Relaxed structures from a DFT study of P on O's site in LiNbO3 (R3c)

They can include metastable forms and reference structures, such as a clean host or a free molecule. Learned potentials proposed many of the starting structures, and made any amorphous part.

A periodic cell (Li16Nb16O47P, charge +5), relaxed in r2SCAN:
80
Lattice="-5.1376 -8.8986 0 -10.2753 0 0 -5.1376 -2.9662 -9.2559" pbc="T T T"
Li -10.29 -2.975 -8.815
Nb -15.467 -6.053 -8.685
Nb -17.95 -10.417 -8.559
Nb -10.271 -5.905 -8.557
Nb -12.891 -10.408 -8.546
Li -10.269 -8.902 -8.202
O -9.39 -10.581 -7.663
O -17.342 -8.852 -7.696
O -12.166 -8.886 -7.687
O -9.276 -7.288 -7.702
O -11.946 -6.186 -7.71
O -6.682 -2.822 -7.651
O -14.527 -10.609 -7.616
O -14.498 -7.36 -7.628
O -6.801 -6.029 -7.611
O -14.604 -4.535 -7.629
O -9.63 -4.396 -7.618
O -11.851 -2.847 -7.616
Li -15.507 -9.009 -6.923
Li -12.676 -4.54 -6.943
Li -7.754 -4.337 -6.922
Nb -4.99 -3.227 -6.477
Nb -7.655 -7.266 -6.352
Nb -13.015 -7.458 -6.35
Nb -10.297 -2.979 -6.141
O -11.052 -7.772 -5.478
P -10.294 -9.091 -5.413
O -8.803 -8.831 -5.42
O -16.366 -7.642 -5.356
O -13.46 -5.931 -5.355
O -6.146 -4.255 -5.358
O -16.139 -10.331 -5.307
O -13.82 -8.806 -5.335
O -8.414 -5.904 -5.334
O -11.279 -4.372 -5.313
O -13.785 -3.127 -5.317
O -8.607 -3.134 -5.296
Li -10.277 -6.047 -4.615
Li -15.416 -5.946 -4.621
Li -2.645 -1.484 -4.576
Li -7.82 -1.468 -4.473
Nb -15.486 -8.896 -3.929
Nb -12.844 -4.482 -3.926
Nb -7.663 -4.416 -3.944
O -14.754 -7.37 -3.08
O -6.726 -5.825 -3.083
O -4.258 -4.669 -3.082
O -12.004 -9.109 -2.996
O -6.832 -9.092 -2.99
O -9.595 -7.352 -2.965
O -11.876 -5.814 -2.996
O -9.384 -4.65 -3.007
O -12.166 -2.914 -3.002
O -7.037 -2.913 -3.002
O -9.294 -1.369 -3.01
O -4.157 -1.41 -2.983
Li -10.276 -2.981 -2.546
Li -12.923 -7.39 -2.381
Li -7.662 -7.398 -2.374
Li -5.141 -3.067 -2.377
Nb -10.311 -8.935 -2.195
Nb -10.224 -5.855 -1.657
Nb -5.168 -5.949 -1.702
Nb -2.499 -1.588 -1.597
Nb -7.855 -1.526 -1.592
O -8.6 -8.902 -0.803
O -11.177 -7.46 -0.81
O -5.993 -1.493 -0.799
O -13.566 -8.903 -0.672
O -6.202 -7.263 -0.736
O -13.815 -6.205 -0.703
O -8.656 -6.104 -0.66
O -11.075 -4.409 -0.67
O -5.767 -4.411 -0.73
O -8.719 -2.955 -0.686
O -3.546 -2.861 -0.7
O -11.129 -1.635 -0.645
Li -5.183 -8.808 -0.157
Li -2.703 -4.551 -0.086
Li -7.617 -4.496 -0.058

A periodic cell (Li38Nb38O113P, charge -1), relaxed in r2SCAN:
190
Lattice="7.7065 10.3818 4.6279 12.8441 -1.4831 -4.6279 -5.1376 11.8649 -4.6279" pbc="T T T"
O 8.486 8.881 -7.786
O 6.149 10.405 -7.816
O 8.65 11.606 -7.761
Li 7.822 13.297 -7.197
Li 10.331 8.875 -6.951
Li 5.141 8.887 -6.947
Nb 7.783 10.232 -6.308
Nb 2.541 10.377 -6.265
Nb 10.277 5.927 -6.237
Nb 10.277 14.84 -6.223
P 6.692 11.99 -5.451
O 12.179 3.026 -5.358
O 9.294 4.562 -5.352
O 6.822 5.747 -5.369
O 11.958 5.754 -5.358
O 4.433 7.441 -5.354
O 9.595 7.463 -5.363
O 6.698 8.903 -5.394
O 1.567 9.017 -5.368
O 11.878 9.004 -5.356
O 4.193 10.13 -5.361
O -0.884 10.209 -5.366
O 9.457 10.177 -5.376
O 12.156 11.915 -5.351
O 11.973 14.656 -5.368
O 9.613 16.413 -5.377
O 11.869 17.93 -5.365
O 1.911 11.925 -5.345
O 4.08 13.538 -5.337
O 9.323 13.535 -5.282
O 6.816 14.853 -5.254
Li 10.287 2.951 -4.6
Li 2.579 7.436 -4.606
Li 7.717 7.385 -4.616
Li 12.855 7.415 -4.617
Li 0.015 11.852 -4.621
Li 10.236 11.865 -4.623
Li 12.834 16.316 -4.621
Li 7.759 16.392 -4.576
Li 4.658 11.771 -4.509
Nb 15.414 17.742 -3.959
Nb 10.303 -0.034 -3.927
Nb 7.727 4.44 -3.911
Nb 12.851 4.465 -3.926
Nb 0.009 8.89 -3.929
Nb 5.173 8.879 -3.946
Nb 10.281 8.915 -3.923
Nb -2.519 13.335 -3.947
Nb 12.843 13.347 -3.922
Nb 2.524 13.409 -3.914
Nb 10.279 17.808 -3.925
Nb 7.71 13.391 -3.824
O 10.962 1.578 -3.105
O 3.57 3.081 -3.054
O 13.858 3.094 -3.055
O 8.4 6.003 -3.056
O 13.542 6 -3.053
O 11.276 7.537 -3.055
O 3.475 8.697 -3.056
O 8.6 8.737 -3.054
O 13.742 8.733 -3.054
O 0.697 10.443 -3.052
O -1.543 11.966 -3.059
O 13.848 11.989 -3.05
O 13.537 14.885 -3.053
O 0.995 16.434 -3.053
O 11.276 16.444 -3.055
O 16.411 16.397 -3.057
O 3.457 17.625 -3.06
O 13.744 17.608 -3.056
O 10.975 19.356 -3.068
O 8.627 -0.175 -3.037
O 5.848 1.545 -3.042
O 8.703 3.102 -3.035
O 6.03 4.278 -3.048
O 11.183 4.276 -3.043
O 3.278 5.981 -3.028
O 1.005 7.536 -3.044
O 6.139 7.522 -3.038
O -1.667 8.709 -3.046
O 5.755 10.442 -3.023
O 10.969 10.444 -3.03
O 16.103 10.448 -3.045
O 3.532 12.044 -3.012
O 8.734 12.024 -2.984
O 0.861 13.205 -3.04
O 11.184 13.182 -3.025
O 16.309 13.188 -3.025
O -1.889 14.891 -3.037
O 3.266 14.92 -3.039
O 8.45 15.03 -3.034
O 6.125 16.474 -3.006
O 8.61 17.68 -3.044
O 6.071 13.275 -2.858
Li 7.698 10.409 -2.352
Li 7.745 1.5 -2.292
Li 0.018 5.94 -2.3
Li 5.155 5.938 -2.298
Li 10.282 5.931 -2.308
Li 15.422 5.94 -2.304
Li 2.584 10.38 -2.314
Li 12.858 10.391 -2.307
Li 15.409 14.826 -2.288
Li -0.018 14.854 -2.29
Li 5.135 14.882 -2.256
Li 10.295 14.856 -2.3
Li 7.694 19.286 -2.307
Nb 0.025 2.975 -1.616
Nb 5.131 2.986 -1.627
Nb 10.347 2.957 -1.57
Nb 2.59 7.433 -1.612
Nb 7.716 7.422 -1.611
Nb 12.849 7.433 -1.615
Nb 17.994 7.419 -1.617
Nb 0.005 11.859 -1.603
Nb 5.144 11.895 -1.583
Nb 10.287 11.874 -1.587
Nb 15.427 11.868 -1.601
Nb 2.573 16.308 -1.614
Nb 7.739 16.314 -1.601
Nb 12.858 16.313 -1.611
Nb 5.147 20.738 -1.621
O 1.912 0.055 -0.779
O 4.167 1.593 -0.759
O 9.597 4.527 -0.756
O 17.3 8.975 -0.763
O 1.865 17.854 -0.76
O 4.159 19.357 -0.778
O 1.693 20.568 -0.769
O 1.696 2.799 -0.736
O 6.793 2.822 -0.713
O 4.449 4.518 -0.738
O 1.588 6.068 -0.737
O 6.725 6.057 -0.738
O 11.862 6.074 -0.731
O 4.263 7.248 -0.734
O 9.391 7.256 -0.744
O 14.53 7.255 -0.747
O 1.893 8.967 -0.735
O 7.03 8.966 -0.739
O 12.168 8.976 -0.745
O 4.142 10.515 -0.72
O 9.305 10.505 -0.718
O 14.433 10.5 -0.734
O 19.58 10.515 -0.747
O 1.682 11.699 -0.732
O 6.82 11.686 -0.719
O 11.983 11.707 -0.728
O 17.099 11.681 -0.742
O 4.432 13.412 -0.68
O 9.596 13.416 -0.719
O 14.736 13.408 -0.724
O 1.586 14.949 -0.737
O 11.856 14.944 -0.74
O 6.729 14.982 -0.7
O 4.246 16.14 -0.726
O 9.409 16.164 -0.699
O 7.037 17.881 -0.735
Li 2.571 4.464 0.02
Li 7.726 4.477 -0.011
Li 5.146 8.911 0
Li 10.293 8.898 0.007
Li 15.427 8.904 -0.007
Li 2.562 13.355 0.03
Li 7.712 13.357 0.017
Li 12.861 13.364 0.004
Li 5.167 17.791 0
Nb 5.143 5.939 0.705
Nb 10.275 5.925 0.693
Nb 2.582 10.39 0.704
Nb 7.717 10.381 0.704
Nb 12.85 10.402 0.698
Nb 5.14 14.835 0.723
Nb 10.291 14.847 0.706
O 3.477 5.775 1.576
O 5.834 7.485 1.566
O 10.967 7.488 1.55
O 3.567 9.02 1.574
O 8.703 9.015 1.57
O 13.838 9.018 1.567
O 6.039 10.215 1.575
O 11.18 10.206 1.564
O 8.405 11.928 1.574
O 6.141 13.472 1.583
O 8.612 14.662 1.579
O 5.84 16.373 1.592
Li 7.712 7.419 2.3
Li 5.147 11.872 2.325
Li 10.284 11.852 2.313
Li 7.733 10.365 4.589

A periodic cell (Li38Nb38O113P, charge +1), relaxed in r2SCAN:
190
Lattice="7.7065 10.3818 4.6279 12.8441 -1.4831 -4.6279 -5.1376 11.8649 -4.6279" pbc="T T T"
O 8.467 8.907 -7.793
O 6.133 10.324 -7.831
O 8.65 11.589 -7.758
Li 8.059 13.321 -7.142
Li 10.375 8.855 -6.996
Li 5.102 8.851 -6.918
Nb 7.829 10.127 -6.37
Nb 10.277 5.946 -6.241
Nb 2.537 10.368 -6.249
Nb 10.305 14.853 -6.215
P 6.515 12.096 -5.809
O 12.155 3.006 -5.35
O 9.273 4.583 -5.367
O 4.462 7.447 -5.352
O 9.576 7.485 -5.383
O 1.56 9.001 -5.363
O 11.846 9.007 -5.361
O -0.887 10.201 -5.354
O 9.287 13.522 -5.36
O 11.98 14.654 -5.353
O 9.603 16.402 -5.366
O 11.864 17.913 -5.362
O 6.816 5.726 -5.339
O 11.934 5.748 -5.336
O 6.728 8.966 -5.348
O 4.185 10.119 -5.347
O 9.399 10.225 -5.335
O 1.9 11.919 -5.346
O 12.159 11.914 -5.342
O 4.083 13.528 -5.33
O 6.759 14.811 -5.262
Li 10.269 3.047 -4.717
Li 2.574 7.405 -4.62
Li 7.708 7.38 -4.585
Li 12.844 7.415 -4.614
Li 0.011 11.843 -4.614
Li 10.23 11.894 -4.645
Li 12.824 16.297 -4.6
Li 7.73 16.372 -4.596
Li 4.734 11.746 -4.426
Nb 10.249 -0.212 -4.029
Nb 15.389 17.701 -3.987
Nb 7.731 4.429 -3.911
Nb 12.862 4.445 -3.935
Nb 0.016 8.886 -3.924
Nb 5.145 8.876 -3.921
Nb 10.277 8.897 -3.918
Nb -2.509 13.324 -3.944
Nb 12.846 13.329 -3.903
Nb 2.522 13.381 -3.912
Nb 7.652 13.397 -3.902
Nb 10.266 17.795 -3.913
O 5.837 1.541 -3.05
O 8.763 3.047 -3.072
O 3.562 3.077 -3.056
O 13.892 3.11 -3.072
O 11.172 4.147 -3.066
O 11.265 7.525 -3.053
O -1.675 8.696 -3.051
O 8.594 8.71 -3.052
O 5.779 10.468 -3.075
O -1.544 11.953 -3.055
O 8.648 11.985 -3.105
O 11.153 13.168 -3.052
O 8.393 14.971 -3.074
O 0.989 16.427 -3.05
O 16.401 16.406 -3.062
O 10.959 19.351 -3.067
O 8.641 -0.189 -3.031
O 6.049 4.26 -3.04
O 3.254 5.974 -3.042
O 8.406 5.969 -3.037
O 13.505 5.978 -3.04
O 0.998 7.523 -3.041
O 6.137 7.523 -3.039
O 3.466 8.703 -3.034
O 13.735 8.712 -3.045
O 0.692 10.428 -3.034
O 10.956 10.432 -3.039
O 16.112 10.429 -3.009
O 3.508 12.019 -3.003
O 13.851 11.99 -3.016
O 0.857 13.188 -3.034
O 16.319 13.16 -3.004
O -1.888 14.878 -3.035
O 3.249 14.911 -3.03
O 13.535 14.877 -3.037
O 11.275 16.441 -3.041
O 6.105 16.466 -3.013
O 3.454 17.63 -3.033
O 13.753 17.606 -3.044
O 8.596 17.651 -3.041
O 6.021 13.223 -2.938
O 11.224 1.117 -2.548
Li 7.743 1.474 -2.302
Li 0.004 5.928 -2.308
Li 5.144 5.927 -2.313
Li 10.29 5.927 -2.313
Li 15.396 5.937 -2.305
Li 2.583 10.374 -2.294
Li 7.684 10.383 -2.333
Li 12.851 10.384 -2.303
Li -0.017 14.838 -2.282
Li 10.264 14.838 -2.318
Li 15.415 14.81 -2.283
Li 5.13 14.855 -2.269
Li 7.702 19.283 -2.298
Nb 18.009 7.325 -1.675
Nb 0.025 2.967 -1.61
Nb 5.135 2.962 -1.631
Nb 2.569 7.419 -1.606
Nb 7.712 7.419 -1.601
Nb 12.834 7.42 -1.603
Nb 0.002 11.857 -1.592
Nb 5.135 11.889 -1.578
Nb 10.261 11.87 -1.627
Nb 15.457 11.852 -1.574
Nb 2.579 16.281 -1.611
Nb 7.71 16.306 -1.606
Nb 12.854 16.288 -1.599
Nb 5.149 20.747 -1.61
Nb 10.253 3.037 -1.549
O 1.909 0.059 -0.776
O 4.162 1.58 -0.756
O 17.271 8.933 -0.759
O 4.151 19.372 -0.762
O 1.682 20.565 -0.777
O 1.685 2.792 -0.726
O 6.791 2.809 -0.715
O 4.444 4.504 -0.74
O 9.539 4.554 -0.724
O 1.559 6.045 -0.738
O 6.715 6.049 -0.738
O 11.828 6.055 -0.74
O 4.246 7.231 -0.736
O 14.513 7.231 -0.742
O 9.379 7.261 -0.721
O 1.883 8.947 -0.72
O 7.012 8.959 -0.737
O 12.16 8.968 -0.74
O 4.13 10.505 -0.728
O 9.265 10.51 -0.75
O 14.432 10.499 -0.726
O 19.557 10.523 -0.702
O 1.673 11.689 -0.705
O 6.805 11.684 -0.717
O 11.931 11.687 -0.736
O 4.432 13.408 -0.687
O 9.573 13.403 -0.746
O 14.748 13.387 -0.712
O 1.58 14.943 -0.719
O 11.849 14.931 -0.733
O 6.708 14.959 -0.712
O 4.234 16.136 -0.71
O 9.39 16.134 -0.726
O 1.856 17.854 -0.748
O 7.03 17.858 -0.731
O 17.128 11.697 -0.645
Li 2.561 4.451 0.013
Li 7.686 4.475 0.025
Li 5.129 8.902 -0.02
Li 10.277 8.918 0
Li 15.367 8.868 -0.003
Li 2.566 13.347 0.05
Li 7.702 13.347 0.011
Li 12.849 13.34 0
Li 5.165 17.79 0.004
Nb 5.131 5.898 0.678
Nb 10.271 5.959 0.728
Nb 2.572 10.383 0.716
Nb 7.71 10.374 0.703
Nb 12.838 10.392 0.699
Nb 5.146 14.827 0.729
Nb 10.273 14.83 0.7
O 3.476 5.774 1.581
O 5.835 7.47 1.556
O 10.983 7.498 1.569
O 3.561 9.003 1.57
O 8.707 9.016 1.568
O 13.835 9.022 1.574
O 6.032 10.204 1.583
O 11.171 10.203 1.568
O 8.387 11.915 1.592
O 6.136 13.46 1.593
O 8.597 14.643 1.588
O 5.827 16.366 1.604
Li 7.723 7.416 2.288
Li 10.278 11.849 2.306
Li 5.163 11.86 2.289
Li 7.746 10.362 4.563

A periodic cell (Li38Nb38O113P, charge +3), relaxed in r2SCAN:
190
Lattice="7.7065 10.3818 4.6279 12.8441 -1.4831 -4.6279 -5.1376 11.8649 -4.6279" pbc="T T T"
O 8.424 8.965 -7.669
O 8.602 11.699 -7.734
O 6.128 10.578 -7.609
Li 5.14 8.944 -6.915
Li 10.345 8.861 -6.948
Nb 7.829 10.298 -6.388
Nb 10.278 5.933 -6.252
Nb 10.293 14.906 -6.317
Nb 2.552 10.382 -6.227
O 6.879 14.426 -5.518
O 9.284 4.578 -5.36
O 6.81 5.764 -5.357
O 11.953 5.753 -5.368
O 4.485 7.496 -5.366
O 9.599 7.485 -5.378
O 1.567 9.018 -5.353
O 11.836 9.019 -5.362
O 1.866 11.931 -5.355
O 4.138 13.444 -5.367
O 9.211 13.432 -5.442
O 11.898 14.625 -5.362
O 9.58 16.372 -5.37
O 11.86 17.931 -5.366
O 12.169 3.006 -5.34
O 6.728 9.181 -5.34
O -0.883 10.209 -5.349
O 4.227 10.227 -5.35
O 9.386 10.266 -5.339
O 12.158 11.927 -5.347
P 7.684 13.105 -5.062
Li 10.281 2.96 -4.671
Li 2.584 7.444 -4.604
Li 12.847 7.43 -4.618
Li 7.705 7.457 -4.625
Li -0.006 11.857 -4.623
Li 10.269 11.888 -4.556
Li 7.71 16.186 -4.608
Li 12.817 16.3 -4.634
Li 5.002 11.88 -4.481
Nb 7.683 4.482 -3.958
Nb 15.387 17.733 -3.985
Nb 10.218 -0.021 -3.941
Nb 12.839 4.501 -3.933
Nb 0.012 8.905 -3.904
Nb 5.124 8.924 -3.917
Nb 10.301 8.878 -3.921
Nb -2.513 13.349 -3.941
Nb 12.837 13.344 -3.914
Nb 2.51 13.354 -3.939
Nb 10.286 17.83 -3.933
Li 12.826 1.509 -3.238
O 10.917 1.558 -3.129
O 3.543 3.083 -3.092
O 13.863 3.109 -3.105
O 6.023 4.28 -3.061
O 6.148 7.565 -3.065
O 8.614 8.7 -3.064
O 5.784 10.484 -3.059
O 13.856 11.997 -3.051
O -1.868 14.898 -3.067
O 3.222 14.894 -3.063
O 13.518 14.908 -3.061
O 6.159 16.431 -3.063
O 16.403 16.437 -3.057
O 11.289 16.461 -3.066
O 3.471 17.606 -3.058
O 8.562 -0.171 -3.049
O 5.818 1.543 -3.038
O 8.685 3.085 -3.034
O 11.192 4.264 -3.025
O 3.257 5.967 -3.039
O 8.387 5.981 -3.033
O 13.542 6.011 -3.044
O 1.004 7.539 -3.042
O 11.268 7.52 -3.038
O -1.674 8.711 -3.047
O 3.454 8.713 -3.047
O 13.722 8.717 -3.032
O 11.008 10.409 -3.012
O 16.085 10.447 -3.039
O 0.677 10.452 -3.035
O 8.76 11.789 -2.985
O -1.575 11.977 -3.044
O 3.506 11.982 -3.026
O 11.171 13.145 -3.045
O 0.863 13.185 -3.041
O 5.843 13.208 -3.006
O 16.328 13.199 -3.03
O 8.486 14.972 -3.029
O 0.987 16.454 -3.039
O 8.611 17.648 -3.023
O 13.759 17.648 -3.028
O 10.971 19.35 -3.039
Nb 7.694 13.318 -2.506
Li 7.66 10.278 -2.373
Li 10.358 14.847 -2.382
Li 5.079 14.903 -2.371
Li 7.661 1.469 -2.313
Li 0.012 5.929 -2.327
Li 10.285 5.918 -2.298
Li 5.143 5.958 -2.316
Li 15.415 5.97 -2.308
Li 2.529 10.36 -2.299
Li 12.89 10.371 -2.297
Li -0.012 14.844 -2.296
Li 15.401 14.83 -2.307
Li 7.697 19.312 -2.303
Nb 10.18 2.932 -1.698
Nb -0.003 2.97 -1.632
Nb 5.122 2.983 -1.638
Nb 2.557 7.435 -1.591
Nb 7.724 7.424 -1.621
Nb 12.844 7.412 -1.586
Nb 17.993 7.42 -1.629
Nb 10.332 11.774 -1.595
Nb -0.001 11.873 -1.589
Nb 5.02 11.868 -1.594
Nb 15.4 11.853 -1.594
Nb 2.579 16.289 -1.637
Nb 12.831 16.326 -1.624
Nb 7.747 16.394 -1.619
Nb 5.157 20.77 -1.59
O 6.872 11.865 -0.921
O 9.406 13.372 -0.918
O 6.823 14.802 -0.922
O 4.131 1.61 -0.754
O 1.57 6.058 -0.75
O 7.038 9.01 -0.782
O 17.089 11.685 -0.756
O 11.813 14.947 -0.777
O 4.281 16.113 -0.781
O 1.893 0.068 -0.747
O 1.651 2.799 -0.721
O 6.797 2.793 -0.741
O 4.453 4.516 -0.738
O 9.651 4.464 -0.728
O 11.867 6.035 -0.725
O 6.715 6.069 -0.732
O 4.246 7.242 -0.732
O 9.385 7.224 -0.736
O 14.534 7.241 -0.727
O 1.87 8.963 -0.72
O 12.167 8.954 -0.718
O 17.308 8.964 -0.738
O 4.129 10.463 -0.711
O 9.346 10.465 -0.659
O 14.424 10.492 -0.721
O 19.57 10.525 -0.716
O 1.67 11.682 -0.721
O 11.999 11.699 -0.71
O 4.383 13.387 -0.675
O 14.73 13.414 -0.733
O 1.574 14.971 -0.736
O 9.39 16.186 -0.701
O 1.886 17.858 -0.732
O 6.999 17.869 -0.717
O 4.144 19.405 -0.732
O 1.68 20.605 -0.726
Li 2.556 4.455 -0.038
Li 7.722 4.454 -0.007
Li 5.144 8.896 -0.001
Li 10.299 8.867 0.039
Li 15.402 8.898 0.005
Li 2.528 13.348 0.038
Li 12.849 13.359 -0.002
Li 5.139 17.803 0
Li 7.704 13.352 0.251
Nb 5.162 5.946 0.678
Nb 10.299 5.93 0.708
Nb 2.554 10.383 0.734
Nb 7.728 10.356 0.687
Nb 12.845 10.376 0.726
Nb 5.106 14.831 0.689
Nb 10.28 14.868 0.68
O 6.03 10.227 1.542
O 8.375 11.933 1.542
O 6.14 13.478 1.542
O 8.595 14.645 1.54
O 5.834 16.367 1.547
O 3.467 5.773 1.603
O 5.832 7.485 1.57
O 10.949 7.481 1.582
O 3.562 9.024 1.595
O 8.667 9.029 1.602
O 13.839 9.008 1.59
O 11.166 10.194 1.591
Li 7.723 7.408 2.299
Li 5.139 11.883 2.301
Li 10.26 11.862 2.294
Li 7.716 10.419 4.532

A periodic cell (Li38Nb38O113P, atomic moments summing to 0.9 μB), relaxed in r2SCAN:
190
Lattice="7.7065 10.3818 4.6279 12.8441 -1.4831 -4.6279 -5.1376 11.8649 -4.6279" pbc="T T T"
O 8.503 8.884 -7.8
O 6.202 10.336 -7.794
O 8.68 11.585 -7.754
Li 8.08 13.309 -7.15
Li 10.372 8.862 -6.997
Li 5.116 8.868 -6.947
Nb 7.78 10.112 -6.386
Nb 10.278 5.942 -6.254
Nb 2.548 10.383 -6.258
Nb 10.312 14.859 -6.223
P 6.571 12.103 -5.767
O 12.162 3.001 -5.357
O 9.279 4.576 -5.374
O 4.455 7.446 -5.356
O 9.578 7.469 -5.384
O 1.563 9.008 -5.372
O 11.851 9.006 -5.371
O -0.884 10.201 -5.361
O 9.395 10.204 -5.351
O 12.157 11.914 -5.352
O 9.298 13.531 -5.356
O 11.989 14.656 -5.362
O 9.6 16.402 -5.373
O 11.854 17.9 -5.373
O 6.82 5.73 -5.347
O 11.937 5.742 -5.347
O 6.718 8.934 -5.343
O 4.191 10.126 -5.348
O 1.896 11.919 -5.338
O 4.091 13.527 -5.325
O 6.762 14.831 -5.238
Li 10.269 3.025 -4.727
Li 10.22 11.879 -4.661
Li 2.574 7.412 -4.628
Li 7.714 7.371 -4.584
Li 12.837 7.412 -4.619
Li 0.016 11.841 -4.617
Li 12.831 16.305 -4.614
Li 7.739 16.381 -4.591
Li 4.753 11.749 -4.424
Nb 10.256 -0.15 -3.971
Nb -2.5 13.326 -3.951
Nb 15.404 17.71 -3.997
Nb 7.735 4.419 -3.921
Nb 12.862 4.439 -3.945
Nb 0.024 8.885 -3.935
Nb 5.145 8.87 -3.925
Nb 10.265 8.916 -3.94
Nb 12.847 13.33 -3.912
Nb 2.53 13.38 -3.916
Nb 7.66 13.394 -3.896
Nb 10.281 17.802 -3.927
O 5.84 1.54 -3.057
O 8.768 3.045 -3.075
O 3.567 3.076 -3.063
O 13.892 3.106 -3.077
O 11.175 4.144 -3.067
O 11.264 7.536 -3.068
O -1.668 8.696 -3.058
O 8.592 8.707 -3.056
O 13.736 8.713 -3.053
O 5.78 10.459 -3.072
O -1.528 11.949 -3.071
O 8.662 11.981 -3.101
O 11.157 13.174 -3.054
O 8.405 14.98 -3.07
O 0.995 16.419 -3.055
O 16.411 16.397 -3.074
O 10.961 19.355 -3.066
O 8.605 -0.166 -3.018
O 6.055 4.257 -3.045
O 3.262 5.973 -3.045
O 8.404 5.967 -3.045
O 13.506 5.973 -3.049
O 1 7.519 -3.05
O 6.128 7.516 -3.034
O 3.461 8.701 -3.041
O 0.698 10.425 -3.042
O 10.96 10.437 -3.045
O 16.111 10.426 -3.024
O 3.516 12.017 -3.006
O 13.845 11.984 -3.035
O 0.864 13.193 -3.036
O 16.318 13.162 -3.02
O -1.878 14.879 -3.041
O 3.259 14.908 -3.036
O 13.537 14.88 -3.046
O 11.28 16.443 -3.046
O 6.106 16.47 -3.012
O 3.456 17.63 -3.04
O 13.764 17.606 -3.049
O 8.603 17.653 -3.049
O 6.03 13.223 -2.923
O 11.248 1.131 -2.501
Li 7.742 1.487 -2.3
Li 0.009 5.922 -2.315
Li 5.147 5.918 -2.309
Li 10.29 5.931 -2.326
Li 15.404 5.938 -2.306
Li 2.58 10.374 -2.297
Li 7.689 10.378 -2.338
Li 12.851 10.384 -2.308
Li -0.012 14.839 -2.289
Li 10.272 14.843 -2.322
Li 15.416 14.809 -2.293
Li 5.137 14.857 -2.27
Li 7.71 19.279 -2.305
Nb 0.029 2.949 -1.612
Nb 5.138 2.968 -1.631
Nb 2.575 7.415 -1.612
Nb 7.713 7.412 -1.608
Nb 12.827 7.422 -1.617
Nb 17.998 7.374 -1.641
Nb 0.003 11.858 -1.601
Nb 5.137 11.883 -1.578
Nb 10.264 11.869 -1.632
Nb 15.454 11.854 -1.584
Nb 2.58 16.278 -1.617
Nb 7.724 16.308 -1.617
Nb 12.859 16.294 -1.608
Nb 5.154 20.746 -1.62
Nb 10.272 3.031 -1.545
O 1.913 0.054 -0.784
O 4.175 1.572 -0.769
O 9.27 10.507 -0.754
O 9.576 13.406 -0.75
O 1.863 17.845 -0.755
O 4.164 19.359 -0.781
O 1.701 20.556 -0.78
O 1.702 2.79 -0.737
O 6.799 2.808 -0.72
O 4.448 4.502 -0.748
O 9.541 4.552 -0.727
O 1.564 6.041 -0.745
O 6.719 6.042 -0.743
O 11.826 6.056 -0.747
O 4.247 7.229 -0.738
O 14.507 7.238 -0.748
O 9.38 7.261 -0.727
O 1.883 8.943 -0.728
O 17.289 8.905 -0.729
O 7.016 8.953 -0.741
O 12.157 8.967 -0.747
O 4.137 10.496 -0.73
O 14.425 10.497 -0.732
O 19.583 10.522 -0.7
O 1.678 11.687 -0.72
O 6.811 11.681 -0.719
O 11.934 11.689 -0.741
O 17.117 11.692 -0.687
O 4.433 13.401 -0.688
O 14.742 13.402 -0.719
O 1.583 14.938 -0.727
O 11.855 14.935 -0.742
O 6.715 14.962 -0.719
O 4.242 16.131 -0.719
O 9.398 16.139 -0.727
O 7.035 17.86 -0.739
Li 2.574 4.451 0.002
Li 7.69 4.471 0.021
Li 5.136 8.894 -0.006
Li 10.281 8.917 -0.006
Li 15.384 8.877 -0.01
Li 2.565 13.342 0.042
Li 7.706 13.348 0.01
Li 12.852 13.343 -0.008
Li 5.172 17.785 -0.005
Nb 5.144 5.917 0.693
Nb 10.273 5.956 0.721
Nb 2.573 10.378 0.706
Nb 7.712 10.367 0.697
Nb 12.845 10.391 0.692
Nb 5.151 14.823 0.722
Nb 10.277 14.83 0.696
O 3.475 5.772 1.572
O 5.842 7.46 1.558
O 10.989 7.497 1.559
O 3.566 9.007 1.57
O 8.711 9.01 1.559
O 13.829 9.017 1.571
O 6.038 10.201 1.577
O 11.172 10.201 1.558
O 8.395 11.911 1.583
O 6.14 13.454 1.586
O 8.605 14.646 1.576
O 5.838 16.36 1.593
Li 7.718 7.417 2.288
Li 10.286 11.847 2.299
Li 5.154 11.859 2.299
Li 7.742 10.361 4.575
